Relaxed structures: Hf4Zr12AsP15

A second As atom was put on P sites at different distances from the first, in As-doped HfZr3P4. All runs used one cell of 32 atoms, in which the atoms and the lattice relaxed.

Hf4Zr12AsP15 (I4/mmm), relaxed in r2SCAN:
{"group": "I4/mmm", "cell": {"a": 10.571, "c": 10.571}, "sites": [["As", "2b", 0, 0, 0.5], ["Hf", "4d", 0, 0.5, 0.25], ["Hf", "4e", 0, 0, 0.2423], ["P", "2a", 0, 0, 0], ["P", "4c", 0, 0.5, 0], ["P", "8h", 0.2499, 0.2499, 0.5], ["P", "16n", 0, 0.2498, 0.2501], ["Zr", "8f", 0.25, 0.25, 0.25], ["Zr", "8i", 0, 0.2502, 0], ["Zr", "8j", 0, 0.2579, 0.5]]}

Hf4Zr12AsP15 (I4/mmm), relaxed in PBEsol:
{"group": "I4/mmm", "cell": {"a": 10.464, "c": 10.463}, "sites": [["As", "2b", 0, 0, 0.5], ["Hf", "4d", 0, 0.5, 0.25], ["Hf", "4e", 0, 0, 0.2425], ["P", "2a", 0, 0, 0], ["P", "4c", 0, 0.5, 0], ["P", "8h", 0.2498, 0.2498, 0.5], ["P", "16n", 0, 0.2498, 0.2501], ["Zr", "8f", 0.25, 0.25, 0.25], ["Zr", "8i", 0, 0.2501, 0], ["Zr", "8j", 0, 0.2577, 0.5]]}

Hf4Zr12AsP15 (I4/mmm), relaxed in r2SCAN+rVV10:
{"group": "I4/mmm", "cell": {"a": 10.546, "c": 10.545}, "sites": [["As", "2b", 0, 0, 0.5], ["Hf", "4d", 0, 0.5, 0.25], ["Hf", "4e", 0, 0, 0.2426], ["P", "2a", 0, 0, 0], ["P", "4c", 0, 0.5, 0], ["P", "8h", 0.2499, 0.2499, 0.5], ["P", "16n", 0, 0.2498, 0.2501], ["Zr", "8f", 0.25, 0.25, 0.25], ["Zr", "8i", 0, 0.2503, 0], ["Zr", "8j", 0, 0.2576, 0.5]]}

Hf2Zr6AsP7 (Fmm2), close pair, relaxed in r2SCAN:
{"group": "Fmm2", "cell": {"a": 10.593, "b": 14.991, "c": 14.97}, "sites": [["As", "4a", 0, 0, 0.0007], ["As", "4a", 0, 0, 0.2493], ["Hf", "8b", 0.25, 0.25, 0.4997], ["Hf", "8d", 0.2422, 0, 0.7503], ["P", "4a", 0, 0, 0.4997], ["P", "4a", 0, 0, 0.7503], ["P", "8c", 0, 0.2498, 0.4999], ["P", "8c", 0, 0.2498, 0.7501], ["P", "16e", 0.2498, 0.1249, 0.125], ["P", "16e", 0.25, 0.1248, 0.875], ["Zr", "8b", 0.25, 0.25, 0.2503], ["Zr", "8c", 0, 0.1245, 0.6249], ["Zr", "8c", 0, 0.1285, 0.3788], ["Zr", "8c", 0, 0.1286, 0.8713], ["Zr", "8c", 0, 0.1332, 0.125], ["Zr", "8d", 0.2419, 0, 0.4997]]}

Hf2Zr6AsP7 (Fmm2), close pair, relaxed in PBEsol:
{"group": "Fmm2", "cell": {"a": 10.485, "b": 14.845, "c": 14.812}, "sites": [["As", "4a", 0, 0, 0.0007], ["As", "4a", 0, 0, 0.2492], ["Hf", "8b", 0.25, 0.25, 0.4998], ["Hf", "8d", 0.2424, 0, 0.7502], ["P", "4a", 0, 0, 0.4996], ["P", "4a", 0, 0, 0.7505], ["P", "8c", 0, 0.2497, 0.4999], ["P", "8c", 0, 0.2498, 0.7501], ["P", "16e", 0.2497, 0.1249, 0.125], ["P", "16e", 0.25, 0.1248, 0.875], ["Zr", "8b", 0.25, 0.25, 0.2503], ["Zr", "8c", 0, 0.1247, 0.6249], ["Zr", "8c", 0, 0.1286, 0.3785], ["Zr", "8c", 0, 0.1288, 0.8716], ["Zr", "8c", 0, 0.1331, 0.1249], ["Zr", "8d", 0.2422, 0, 0.4998]]}

Hf2Zr6AsP7 (Fmm2), close pair, relaxed in r2SCAN+rVV10:
{"group": "Fmm2", "cell": {"a": 10.567, "b": 14.955, "c": 14.933}, "sites": [["As", "4a", 0, 0, 0.0007], ["As", "4a", 0, 0, 0.2493], ["Hf", "8b", 0.25, 0.25, 0.4997], ["Hf", "8d", 0.2425, 0, 0.7502], ["P", "4a", 0, 0, 0.4997], ["P", "4a", 0, 0, 0.7503], ["P", "8c", 0, 0.2498, 0.4999], ["P", "8c", 0, 0.2499, 0.7501], ["P", "16e", 0.2498, 0.1249, 0.125], ["P", "16e", 0.25, 0.1248, 0.875], ["Zr", "8b", 0.25, 0.25, 0.2503], ["Zr", "8c", 0, 0.1247, 0.6249], ["Zr", "8c", 0, 0.1285, 0.3786], ["Zr", "8c", 0, 0.1287, 0.8715], ["Zr", "8c", 0, 0.133, 0.125], ["Zr", "8d", 0.2422, 0, 0.4998]]}

Hf2Zr6AsP7 (P4/mmm), far pair, relaxed in r2SCAN:
{"group": "P4/mmm", "cell": {"a": 7.491, "c": 5.297}, "sites": [["As", "1b", 0, 0, 0.5], ["Hf", "1a", 0, 0, 0], ["Hf", "1c", 0.5, 0.5, 0], ["P", "1d", 0.5, 0.5, 0.5], ["P", "2e", 0, 0.5, 0.5], ["P", "4j", 0.2497, 0.2497, 0], ["Zr", "2f", 0, 0.5, 0], ["Zr", "4k", 0.2585, 0.2585, 0.5]]}

Hf2Zr6AsP7 (P4/mmm), far pair, relaxed in PBEsol:
{"group": "P4/mmm", "cell": {"a": 7.415, "c": 5.243}, "sites": [["As", "1b", 0, 0, 0.5], ["Hf", "1a", 0, 0, 0], ["Hf", "1c", 0.5, 0.5, 0], ["P", "1d", 0.5, 0.5, 0.5], ["P", "2e", 0, 0.5, 0.5], ["P", "4j", 0.2497, 0.2497, 0], ["Zr", "2f", 0, 0.5, 0], ["Zr", "4k", 0.2579, 0.2579, 0.5]]}

Hf2Zr6AsP7 (P4/mmm), far pair, relaxed in r2SCAN+rVV10:
{"group": "P4/mmm", "cell": {"a": 7.472, "c": 5.284}, "sites": [["As", "1b", 0, 0, 0.5], ["Hf", "1a", 0, 0, 0], ["Hf", "1c", 0.5, 0.5, 0], ["P", "1d", 0.5, 0.5, 0.5], ["P", "2e", 0, 0.5, 0.5], ["P", "4j", 0.2497, 0.2497, 0], ["Zr", "2f", 0, 0.5, 0], ["Zr", "4k", 0.2581, 0.2581, 0.5]]}
